Relaxed structures: Cs3MnO3

In Cs3MnO3, one Cs atom in 12 (5-fold site) was replaced by Rb, Sr or Ba. All runs used one cell of 28 atoms, in which the atoms and the lattice relaxed.

Cs3MnO3 (P1), spin-polarized, relaxed in r2SCAN:
28
Lattice="3.6214 -1.4287 -6.451 3.2262 -5.9865 6.3192 -7.067 -7.3666 -0.0556" pbc="T T T"
Cs 1.187 -5.009 -4.871
O 3.141 -2.667 -4.386
O 4.169 -5.198 -3.462
O -0.657 -3.622 -3.083
Mn -1.358 -12.649 -2.335
O 0.371 -6.152 -2.158
Mn -1.248 -5.258 -2.241
Cs 2.884 -7.48 -1.983
Cs -4.074 -7.456 -1.945
Cs 2.324 -3.81 -1.674
Cs -0.675 -8.771 -1.034
Cs -0.565 -1.381 -0.941
O 4.891 -5.871 -0.723
O -2.066 -5.847 -0.685
O -5.111 -8.912 0.535
O 1.846 -8.936 0.497
Cs 0.346 -13.401 0.753
Cs 0.455 -6.01 0.847
Cs -2.544 -10.972 1.487
Cs -3.103 -7.302 1.796
Cs 3.854 -7.326 1.757
O -0.59 -8.629 1.971
Mn 1.029 -9.524 2.054
Mn 1.138 -2.133 2.148
O 0.437 -11.16 2.896
O -4.388 -9.584 3.274
O -3.36 -12.114 4.199
Cs -1.407 -9.772 4.683

Cs3MnO3 (P1), spin-polarized, relaxed in HISS:
28
Lattice="3.6338 -1.4378 -6.4383 3.2286 -5.9854 6.2932 -7.0488 -7.3438 -0.0471" pbc="T T T"
Cs 1.215 -5.019 -4.846
O 3.144 -2.702 -4.407
O 4.193 -5.195 -3.444
O -0.654 -3.627 -3.09
Mn -1.318 -12.631 -2.319
Mn -1.225 -5.247 -2.223
O 0.397 -6.119 -2.127
Cs 2.888 -7.448 -1.963
Cs -4.068 -7.408 -1.914
Cs 2.327 -3.802 -1.688
Cs -0.64 -8.737 -1.049
Cs -0.547 -1.354 -0.953
O 4.92 -5.877 -0.723
O -2.036 -5.837 -0.674
O -5.106 -8.887 0.531
O 1.85 -8.926 0.482
Cs 0.361 -13.413 0.761
Cs 0.454 -6.03 0.857
Cs -2.512 -10.964 1.496
Cs 3.882 -7.359 1.724
Cs -3.074 -7.319 1.773
O -0.583 -8.648 1.935
Mn 1.038 -9.523 2.027
Mn 1.131 -2.139 2.124
O 0.466 -11.141 2.898
O -4.381 -9.572 3.252
O -3.33 -12.065 4.216
Cs -1.4 -9.748 4.655

Rb substituting for Cs (5-fold site) in Cs3MnO3 (P1), 1 in 12, spin-polarized, relaxed in r2SCAN:
28
Lattice="3.5874 -1.3519 -6.3763 3.2133 -5.935 6.3154 -7.154 -7.3639 -0.0541" pbc="T T T"
Cs 1.173 -4.912 -4.791
O 3.089 -2.59 -4.303
O -0.711 -3.572 -3.033
Mn -1.487 -12.569 -2.307
Mn -1.298 -5.207 -2.184
O 0.331 -6.074 -2.053
Cs 2.835 -7.428 -1.971
Cs -4.14 -7.461 -1.937
Cs 2.308 -3.8 -1.574
Cs -0.747 -8.673 -0.964
Cs -0.587 -1.382 -0.935
O 4.837 -5.79 -0.703
O -2.126 -5.811 -0.638
O -5.206 -8.849 0.54
O 1.754 -8.776 0.563
Cs 0.206 -13.293 0.793
Rb 0.332 -6.024 0.837
Cs -2.605 -10.865 1.516
Cs -3.205 -7.229 1.817
Cs 3.758 -7.172 1.791
Mn 0.957 -9.404 2.113
O -0.662 -8.505 2.051
Mn 1.126 -2.123 2.127
O 0.381 -11.058 2.936
O 0.566 -3.814 2.893
O -4.501 -9.557 3.269
O -3.442 -12.08 4.176
Cs -1.47 -9.743 4.738

Rb substituting for Cs (5-fold site) in Cs3MnO3 (P1), 1 in 12, spin-polarized, relaxed in PBEsol:
28
Lattice="3.5349 -1.3637 -6.3024 3.1423 -5.8248 6.1944 -7.0349 -7.2745 -0.0779" pbc="T T T"
Cs 1.151 -4.863 -4.758
O 3.033 -2.581 -4.266
O -0.682 -3.514 -2.989
Mn 5.56 -5.133 -2.27
Mn -1.284 -5.143 -2.191
O 0.333 -6.004 -2.058
Cs 2.791 -7.351 -1.982
Cs -4.06 -7.385 -1.94
Cs 2.263 -3.762 -1.582
Cs -0.728 -8.559 -0.991
Cs -0.563 -1.362 -0.923
O -2.1 -5.741 -0.655
O 4.741 -5.714 -0.73
O -5.112 -8.743 0.499
O 1.729 -8.663 0.507
Cs 0.179 -13.125 0.714
Rb 0.318 -5.938 0.795
Cs -2.568 -10.71 1.442
Cs 3.682 -7.06 1.73
Cs -3.166 -7.119 1.764
Mn 0.936 -9.284 2.046
O -0.67 -8.392 1.974
Mn 1.11 -2.096 2.102
O 0.344 -10.929 2.819
O 0.53 -3.774 2.82
O -4.418 -9.393 3.207
O -3.391 -11.902 4.068
Cs -1.466 -9.603 4.625

Rb substituting for Cs (5-fold site) in Cs3MnO3 (P1), 1 in 12, spin-polarized, relaxed in HSE06:
28
Lattice="3.6368 -1.4587 -6.4801 3.2137 -5.9747 6.3026 -7.0882 -7.4022 -0.0777" pbc="T T T"
Cs 1.209 -5.057 -4.864
O 3.123 -2.756 -4.472
O -0.663 -3.641 -3.108
Mn -1.362 -12.718 -2.415
Mn -1.236 -5.262 -2.226
O 0.402 -6.112 -2.073
Cs -4.08 -7.462 -1.964
Cs 2.883 -7.486 -2.045
Cs 2.368 -3.844 -1.693
Cs -0.649 -8.775 -1.065
Cs -0.544 -1.387 -0.965
O 4.892 -5.9 -0.789
O -2.069 -5.859 -0.681
O -5.139 -8.935 0.486
O 1.811 -8.914 0.467
Cs 0.283 -13.474 0.684
Rb 0.346 -6.109 0.788
Cs -2.558 -10.997 1.481
Cs 3.824 -7.356 1.688
Cs -3.136 -7.353 1.753
O -0.623 -8.653 1.926
Mn 1.008 -9.53 2.019
Mn 1.123 -2.159 2.1
O 0.444 -11.168 2.879
O 0.574 -3.829 2.913
O -4.44 -9.616 3.223
O -3.356 -12.102 4.197
Cs -1.4 -9.783 4.662

Rb substituting for Cs (5-fold site) in Cs3MnO3 (P1), 1 in 12, spin-polarized, relaxed in HISS:
28
Lattice="3.6058 -1.3628 -6.3654 3.2215 -5.9421 6.2914 -7.122 -7.3262 -0.0359" pbc="T T T"
Cs 1.208 -4.924 -4.765
O 3.107 -2.621 -4.322
O -0.695 -3.57 -3.036
Mn -1.423 -12.543 -2.28
Mn -1.267 -5.189 -2.162
O 0.36 -6.046 -2.031
Cs -4.121 -7.4 -1.898
Cs 2.847 -7.397 -1.943
Cs 2.321 -3.786 -1.593
Cs -0.705 -8.641 -0.975
Cs -0.572 -1.358 -0.95
O 4.878 -5.803 -0.701
O -2.086 -5.794 -0.623
O -5.185 -8.819 0.541
O 1.768 -8.77 0.554
Cs 0.252 -13.3 0.811
Rb 0.344 -6.037 0.848
Cs -2.555 -10.857 1.534
Cs -3.159 -7.241 1.799
Cs 3.808 -7.216 1.762
O -0.639 -8.514 2.034
Mn 0.98 -9.397 2.099
Mn 1.125 -2.13 2.105
O 0.42 -11.035 2.947
O 0.579 -3.8 2.905
O -4.47 -9.539 3.254
O -3.398 -12.032 4.194
Cs -1.452 -9.714 4.718

Sr substituting for Cs (5-fold site) in Cs3MnO3 (P1), 1 in 12, spin-polarized, relaxed in r2SCAN:
28
Lattice="3.7839 -1.3873 -6.3644 3.2274 -5.8676 6.1671 -7.2397 -7.2171 0.0358" pbc="T T T"
Cs -2.947 -7.399 -5.472
Cs 1.407 -4.992 -4.664
O 3.299 -2.794 -4.448
O -0.617 -3.656 -3.276
Mn -1.183 -5.087 -2.062
Cs 2.853 -7.268 -1.94
Cs -4.073 -7.215 -1.914
Cs 2.674 -3.662 -1.56
O 0.572 -5.521 -1.522
Cs -0.806 -8.71 -1.118
Cs -0.621 -1.526 -1.076
O 5.068 -5.817 -0.905
O -1.933 -5.94 -0.523
O -5.298 -8.734 0.449
O 1.534 -8.219 0.594
Sr 0.182 -6.088 0.773
Cs -2.447 -10.719 1.615
Cs 3.95 -7.18 1.638
Cs -3.345 -7.174 1.76
Mn 1.143 -2.278 1.885
Mn 0.924 -9.106 2.15
O -0.675 -8.098 2.212
O 0.677 -4.085 2.528
O -4.579 -9.508 3.129
O 0.33 -10.611 3.159
Mn 2.13 -3.956 3.887
O -3.437 -11.918 4.113
Cs -1.532 -9.488 4.855

Sr substituting for Cs (5-fold site) in Cs3MnO3 (P1), 1 in 12, spin-polarized, relaxed in PBEsol:
28
Lattice="3.7223 -1.3819 -6.2886 3.1641 -5.7667 6.0702 -7.1201 -7.12 0.0214" pbc="T T T"
Cs 1.389 -4.921 -4.633
O 3.244 -2.758 -4.389
O -0.591 -3.613 -3.233
Mn -1.18 -5.014 -2.045
Cs 2.82 -7.195 -1.933
Cs -4.009 -7.145 -1.901
O 0.551 -5.52 -1.555
Cs 2.611 -3.635 -1.55
Cs -0.777 -8.577 -1.116
Cs -0.593 -1.495 -1.055
O 4.974 -5.73 -0.912
O -1.931 -5.848 -0.524
O -5.194 -8.626 0.436
O 1.526 -8.081 0.563
Cs 0.252 -13.06 0.652
Sr 0.173 -5.999 0.75
Cs -2.414 -10.541 1.556
Cs 3.878 -7.054 1.611
Cs -3.312 -7.039 1.737
Mn 1.135 -2.247 1.885
Mn 0.901 -8.977 2.087
O -0.704 -8.003 2.122
O 0.64 -4.025 2.496
O 0.312 -10.498 3.05
O -4.493 -9.325 3.102
Mn 2.08 -3.866 3.814
O -3.378 -11.723 4.036
Cs -1.507 -9.362 4.749

Sr substituting for Cs (5-fold site) in Cs3MnO3 (P1), 1 in 12, spin-polarized, relaxed in HSE06:
28
Lattice="3.8085 -1.5732 -6.4913 3.2375 -5.9114 6.1218 -7.1567 -7.3271 -0.073" pbc="T T T"
Cs -2.876 -7.802 -5.748
Cs 1.376 -5.25 -4.825
O 3.301 -3.121 -4.745
O -0.539 -3.763 -3.34
Cs 2.866 -7.428 -2.088
Mn -1.094 -5.198 -2.129
Cs -3.972 -7.273 -2.048
Cs 2.691 -3.752 -1.757
O 0.657 -5.608 -1.571
Cs -0.692 -8.82 -1.254
O 5.105 -6.083 -1.076
O -1.826 -6.096 -0.606
O -5.186 -8.96 0.248
O 1.57 -8.34 0.517
Sr 0.245 -6.206 0.713
Cs -2.436 -10.957 1.449
Cs 4.05 -7.443 1.459
Cs -3.27 -7.375 1.628
Mn 1.143 -2.375 1.788
Mn 0.991 -9.222 2.082
O -0.592 -8.198 2.173
O 0.701 -4.167 2.475
O -4.52 -9.672 2.962
O 0.407 -10.682 3.15
Mn 2.132 -3.999 3.852
O -3.337 -12.049 3.961
Cs -1.56 -9.559 4.649
Cs 2.653 -7.491 4.94

Sr substituting for Cs (5-fold site) in Cs3MnO3 (P1), 1 in 12, spin-polarized, relaxed in HISS:
28
Lattice="3.7914 -1.4007 -6.3314 3.2554 -5.883 6.1389 -7.2029 -7.175 0.0417" pbc="T T T"
Cs -2.905 -7.419 -5.441
Cs 1.417 -5.019 -4.612
O 3.308 -2.849 -4.454
O -0.605 -3.641 -3.272
Mn -1.156 -5.066 -2.044
Cs 2.883 -7.246 -1.913
Cs -4.047 -7.148 -1.888
Cs 2.676 -3.656 -1.557
O 0.605 -5.511 -1.512
Cs -0.762 -8.647 -1.122
Cs -0.605 -1.519 -1.088
O 5.117 -5.851 -0.886
O -1.888 -5.955 -0.508
O -5.267 -8.694 0.44
O 1.554 -8.207 0.605
Sr 0.213 -6.086 0.773
Cs -2.377 -10.719 1.623
Cs 4.012 -7.243 1.614
Cs -3.286 -7.182 1.748
Mn 1.151 -2.291 1.861
Mn 0.962 -9.091 2.159
O -0.632 -8.088 2.222
O 0.713 -4.085 2.525
O -4.534 -9.492 3.099
O 0.372 -10.569 3.19
Mn 2.16 -3.965 3.881
O -3.375 -11.877 4.107
Cs -1.522 -9.443 4.82

Ba substituting for Cs (5-fold site) in Cs3MnO3 (P1), 1 in 12, spin-polarized, relaxed in r2SCAN:
28
Lattice="3.7615 -1.4255 -6.4108 3.2429 -5.9256 6.2098 -7.1971 -7.2778 0.006" pbc="T T T"
Cs 1.375 -5.046 -4.708
O 3.273 -2.8 -4.478
O -0.606 -3.698 -3.3
Mn -1.175 -5.165 -2.136
Cs 2.89 -7.37 -1.977
Cs -4.071 -7.281 -1.951
O 0.59 -5.642 -1.65
Cs 2.669 -3.703 -1.607
Cs -0.788 -8.816 -1.139
Cs -0.584 -1.522 -1.072
O 5.046 -5.864 -0.866
O -1.926 -6.022 -0.603
O -5.247 -8.826 0.453
O 1.6 -8.431 0.542
Cs 0.317 -13.386 0.682
Ba 0.253 -6.111 0.776
Cs -2.449 -10.837 1.602
Cs 3.969 -7.291 1.637
Cs -3.299 -7.255 1.747
Mn 1.143 -2.246 1.951
Mn 0.96 -9.267 2.114
O -0.654 -8.287 2.151
O 0.632 -3.982 2.688
O 0.364 -10.763 3.128
O -4.528 -9.556 3.159
Mn 2.124 -3.931 3.976
O -3.413 -11.994 4.142
Cs -1.491 -9.582 4.824

Ba substituting for Cs (5-fold site) in Cs3MnO3 (P1), 1 in 12, spin-polarized, relaxed in PBEsol:
28
Lattice="3.7009 -1.42 -6.3298 3.1807 -5.8209 6.1074 -7.0806 -7.1773 -0.0098" pbc="T T T"
Cs 1.361 -4.978 -4.674
O 3.218 -2.767 -4.416
O -0.579 -3.652 -3.257
Mn -1.17 -5.087 -2.116
Cs 2.858 -7.291 -1.968
Cs -4.009 -7.207 -1.937
O 0.569 -5.633 -1.68
Cs 2.601 -3.676 -1.594
Cs -0.761 -8.67 -1.14
Cs -0.56 -1.49 -1.049
O 4.954 -5.777 -0.869
O -1.924 -5.931 -0.604
O -5.15 -8.708 0.434
O 1.59 -8.278 0.509
Cs 0.29 -13.176 0.641
Ba 0.243 -6.021 0.756
Cs -2.416 -10.661 1.537
Cs 3.898 -7.16 1.61
Cs -3.266 -7.119 1.719
Mn 1.134 -2.215 1.943
Mn 0.938 -9.127 2.048
O -0.683 -8.184 2.052
O 0.602 -3.932 2.644
O 0.344 -10.634 3.024
O -4.442 -9.376 3.12
Mn 2.079 -3.845 3.903
O -3.351 -11.795 4.068
Cs -1.474 -9.447 4.715

Ba substituting for Cs (5-fold site) in Cs3MnO3 (P1), 1 in 12, spin-polarized, relaxed in HSE06:
28
Lattice="3.795 -1.5966 -6.5527 3.2397 -5.9623 6.1785 -7.1231 -7.3805 -0.0842" pbc="T T T"
Cs -2.869 -7.807 -5.788
Cs 1.375 -5.28 -4.844
O 3.283 -3.097 -4.78
O -0.536 -3.806 -3.387
Mn -1.087 -5.27 -2.217
Cs 2.895 -7.499 -2.114
Cs -3.975 -7.333 -2.076
Cs 2.719 -3.784 -1.787
O 0.677 -5.683 -1.68
Cs -0.689 -8.967 -1.279
Cs -0.522 -1.578 -1.162
O 5.069 -6.079 -1.03
O -1.825 -6.164 -0.698
O -5.147 -9.05 0.288
O 1.622 -8.548 0.45
Ba 0.285 -6.241 0.707
Cs -2.444 -11.034 1.483
Cs 4.05 -7.537 1.466
Cs -3.247 -7.44 1.618
Mn 1.136 -2.33 1.874
Mn 1.009 -9.395 2.024
O -0.608 -8.426 2.065
O 0.644 -4.049 2.658
O -4.493 -9.685 3.038
O 0.43 -10.853 3.092
Mn 2.114 -3.953 3.964
O -3.328 -12.082 4.055
Cs -1.483 -9.646 4.654

Ba substituting for Cs (5-fold site) in Cs3MnO3 (P1), 1 in 12, spin-polarized, relaxed in HISS:
28
Lattice="3.7677 -1.4304 -6.3815 3.2668 -5.9325 6.1893 -7.1708 -7.2351 0.0133" pbc="T T T"
Cs -2.901 -7.469 -5.501
Cs 1.389 -5.061 -4.648
O 3.281 -2.843 -4.488
O -0.602 -3.681 -3.304
Mn -1.154 -5.138 -2.118
Cs 2.911 -7.336 -1.943
Cs -4.05 -7.212 -1.928
O 0.619 -5.617 -1.633
Cs 2.677 -3.694 -1.598
Cs -0.748 -8.752 -1.14
Cs -0.563 -1.52 -1.085
O 5.086 -5.874 -0.848
O -1.892 -6.035 -0.591
O -5.227 -8.785 0.449
O 1.606 -8.404 0.555
Ba 0.265 -6.104 0.78
Cs -2.386 -10.818 1.623
Cs 4.019 -7.337 1.617
Cs -3.255 -7.253 1.736
Mn 1.149 -2.255 1.93
Mn 0.987 -9.246 2.123
O -0.625 -8.271 2.164
O 0.666 -3.983 2.685
O -4.5 -9.529 3.138
O 0.397 -10.72 3.152
Mn 2.15 -3.932 3.974
O -3.364 -11.938 4.152
Cs -1.474 -9.534 4.803
